Relaxed structures: Sc6PtBi2

One point defect at a time was put into Sc6PtBi2: Pt-on-Bi antisite; Pt interstitial; Bi interstitial. The perfect cell has 27 atoms. Its lattice was held, and the atoms relaxed.

A neutral Pt-on-Bi antisite in Sc6PtBi2 (P31m), 27-atom cell, relaxed in r2SCAN:
{"group": "R3", "cell": {"a": 13.581, "c": 11.843}, "sites": [["Bi", "3a", 0, 0, 0.4974], ["Bi", "3a", 0, 0, 0.8269], ["Bi", "9b", 0.0023, 0.6671, 0.4973], ["Pt", "3a", 0, 0, 0.1798], ["Pt", "9b", 0.0323, 0.3479, 0.667], ["Sc", "9b", 0.0631, 0.8707, 0.323], ["Sc", "9b", 0.0639, 0.8839, 0.0236], ["Sc", "9b", 0.0775, 0.8697, 0.656], ["Sc", "9b", 0.153, 0.4088, 0.1642], ["Sc", "9b", 0.161, 0.4154, 0.8527], ["Sc", "9b", 0.1611, 0.412, 0.4814]]}

A neutral Pt-on-Bi antisite in Sc6PtBi2 (P31m), 27-atom cell, relaxed in PBEsol:
{"group": "R3", "cell": {"a": 13.484, "c": 11.653}, "sites": [["Bi", "3a", 0, 0, 0.4991], ["Bi", "3a", 0, 0, 0.8253], ["Bi", "9b", 0.002, 0.6671, 0.4979], ["Pt", "3a", 0, 0, 0.1804], ["Pt", "9b", 0.0309, 0.3479, 0.6668], ["Sc", "9b", 0.0624, 0.8826, 0.0206], ["Sc", "9b", 0.0628, 0.8709, 0.324], ["Sc", "9b", 0.0777, 0.8692, 0.6576], ["Sc", "9b", 0.1537, 0.4088, 0.1648], ["Sc", "9b", 0.1613, 0.4123, 0.4809], ["Sc", "9b", 0.1622, 0.4163, 0.8525]]}

A neutral Pt interstitial in Sc6PtBi2 (P31m), 27-atom cell, relaxed in r2SCAN:
28
Lattice="-3.9205 6.7905 -3.9477 7.841 0 -3.9477 -3.9205 -6.7905 -3.9477" pbc="T T T"
Sc -2.039 -0.101 -10.076
Sc 0.936 -1.61 -9.877
Sc 1.006 1.561 -9.769
Sc -1.559 -2.695 -7.976
Pt -0.401 -0.091 -7.998
Sc -1.489 2.437 -7.974
Sc 2.395 -4.153 -7.92
Sc 3.157 -0.041 -7.931
Sc 2.318 3.997 -7.899
Pt 3.835 -6.536 -7.832
Sc -4.662 -0.02 -7.774
Sc 0.987 -1.629 -6.382
Sc 0.943 1.557 -6.097
Bi -0.028 -4.561 -5.963
Bi -3.876 -2.296 -5.898
Bi 3.953 -2.318 -5.944
Bi -3.873 2.23 -5.881
Bi 3.924 2.22 -5.933
Bi -0.056 4.439 -5.94
Sc -2.929 -5.158 -5.823
Sc -1.87 -0.033 -5.796
Sc -2.997 5.156 -5.414
Sc 2.873 -0.065 -4.035
Sc -1.442 -2.625 -3.868
Pt 1.148 -2.104 -3.922
Pt -0.088 0.361 -3.907
Sc -1.481 2.644 -3.874
Sc -1.887 -0.048 -1.918

A neutral Pt interstitial in Sc6PtBi2 (P31m), 27-atom cell, relaxed in PBEsol:
28
Lattice="-3.8925 6.742 -3.8844 7.785 0 -3.8844 -3.8925 -6.742 -3.8844" pbc="T T T"
Sc -2.056 -0.107 -9.909
Sc 0.924 -1.605 -9.728
Sc 1.026 1.594 -9.624
Pt -0.346 -0.067 -7.899
Sc -1.468 2.39 -7.856
Sc 2.377 -4.124 -7.787
Sc -1.562 -2.68 -7.844
Sc 3.15 -0.037 -7.801
Sc 2.295 3.974 -7.753
Pt 3.81 -6.494 -7.678
Sc -4.618 -0.005 -7.677
Sc 0.969 -1.616 -6.29
Sc 0.939 1.551 -5.984
Bi -0.027 -4.511 -5.864
Bi -3.869 -2.278 -5.813
Bi 3.912 -2.289 -5.839
Sc 5.902 -0.042 -5.758
Bi -3.833 2.231 -5.795
Bi 3.893 2.206 -5.834
Bi -0.075 4.393 -5.846
Sc -2.914 -5.119 -5.729
Sc -1.864 -0.043 -5.729
Sc -2.977 5.128 -5.302
Sc 2.864 -0.059 -3.946
Sc -1.441 -2.597 -3.832
Pt 1.162 -2.116 -3.848
Pt -0.091 0.309 -3.845
Sc -1.475 2.597 -3.814

A neutral Bi interstitial in Sc6PtBi2 (P31m), 27-atom cell, relaxed in r2SCAN:
28
Lattice="-3.9205 6.7905 -3.9477 7.841 0 -3.9477 -3.9205 -6.7905 -3.9477" pbc="T T T"
Sc 0.952 -1.669 -9.83
Sc -2.112 -0.12 -9.847
Sc 0.945 1.459 -9.818
Sc -1.749 -3.086 -7.98
Sc 3.276 -0.099 -7.987
Pt -0.421 -0.014 -7.958
Sc 2.399 -4.26 -7.921
Sc -1.637 2.659 -7.916
Sc 2.333 4.098 -7.9
Sc -4.587 -0.045 -7.644
Sc 1.018 -1.784 -6.646
Sc 1.044 1.598 -6.475
Bi 4.023 2.19 -5.992
Bi -0.092 4.506 -5.999
Bi -0.026 -4.618 -5.93
Bi 3.907 -2.341 -5.916
Bi -3.828 -2.337 -5.849
Bi -3.853 2.198 -5.809
Sc -1.737 -0.092 -5.664
Sc -2.95 -5.262 -5.527
Sc -2.888 5.039 -5.238
Sc 3.097 0.026 -4.102
Bi 0.456 -1.446 -3.968
Pt 0.605 1.214 -4.048
Sc -1.453 2.751 -3.863
Sc -1.735 -3.087 -3.806
Pt 7.482 -0.064 -3.84
Sc -1.748 -0.107 -2.199

A neutral Bi interstitial in Sc6PtBi2 (P31m), 27-atom cell, relaxed in PBEsol:
28
Lattice="-3.8925 6.742 -3.8844 7.785 0 -3.8844 -3.8925 -6.742 -3.8844" pbc="T T T"
Sc 0.941 -1.679 -9.673
Sc -2.13 -0.113 -9.717
Sc 0.936 1.477 -9.656
Sc -1.729 -3.016 -7.856
Pt -0.409 -0.048 -7.864
Sc 2.368 -4.23 -7.785
Sc 3.266 -0.092 -7.828
Sc -1.639 2.636 -7.79
Sc 2.313 4.059 -7.764
Sc -4.527 -0.043 -7.553
Pt 3.58 6.691 -7.632
Sc 1.014 -1.781 -6.55
Sc 1.032 1.585 -6.402
Bi 3.985 2.171 -5.888
Bi -0.098 4.452 -5.909
Bi -0.039 -4.567 -5.841
Bi -3.828 -2.319 -5.753
Bi 3.878 -2.321 -5.814
Bi -3.839 2.184 -5.718
Sc -1.718 -0.098 -5.582
Sc -2.924 -5.224 -5.424
Sc -2.857 4.991 -5.12
Sc 3.08 0.015 -4.028
Pt 0.612 1.226 -3.991
Bi 0.467 -1.434 -3.89
Sc -1.726 -3.057 -3.762
Sc -1.465 2.712 -3.808
Sc -1.722 -0.109 -2.145
